Relaxed structures: InGa3Se4

The amount of Sn in InGa3Se4 was varied, by putting it in place of one Ga atom (site 3 of 3) in cells of 32 and 16 atoms. In each cell the atoms and the lattice relaxed.

Sn substituting for Ga (site 3 of 3) in InGa3Se4 (P3m1), 8.33% Sn, spin-polarized, relaxed in PBE+D3(BJ):
{"group": "P3m1", "cell": {"a": 7.724, "c": 16.128}, "sites": [["Ga", "1a", 0, 0, 0.6603], ["Ga", "1c", "2/3", "1/3", 0.1647], ["Ga", "3d", 0.1666, 0.3332, 0.1638], ["Ga", "3d", 0.5, 0.0001, 0.6745], ["Ga", "3d", 0.5001, 0.0003, 0.8271], ["In", "1c", "2/3", "1/3", 0.3271], ["In", "3d", 0.1664, 0.3328, 0.3268], ["Se", "1a", 0, 0, 0.0929], ["Se", "1a", 0, 0, 0.4133], ["Se", "1c", "2/3", "1/3", 0.6049], ["Se", "1c", "2/3", "1/3", 0.8984], ["Se", "3d", 0.0003, 0.5001, 0.4128], ["Se", "3d", 0.1709, 0.3417, 0.6005], ["Se", "3d", 0.1774, 0.3548, 0.9045], ["Se", "3d", 0.5006, 0.0012, 0.0934], ["Sn", "1a", 0, 0, 0.8285]]}

Sn substituting for Ga (site 3 of 3) in InGa3Se4 (P3m1), 16.7% Sn, spin-polarized, relaxed in PBE+D3(BJ):
16
Lattice="1.9262 -3.3363 0 -3.8525 0 0 0 0 -32.7387" pbc="T T T"
Se 0 0 -31.047
Ga 0 -2.224 -29.906
Ga 0 -2.224 -27.457
Se 0 0 -26.32
Se 0 -2.224 -23.216
In 0 0 -21.83
Ga 0 0 -19.207
Se 0 -2.224 -18.051
Se 0 0 -15.11
Sn 0 -2.224 -13.552
Ga 0 -2.224 -10.727
Se 0 0 -9.595
Se 0 -2.224 -6.618
In 0 0 -5.222
Ga 0 0 -2.598
Se 0 -2.224 -1.454
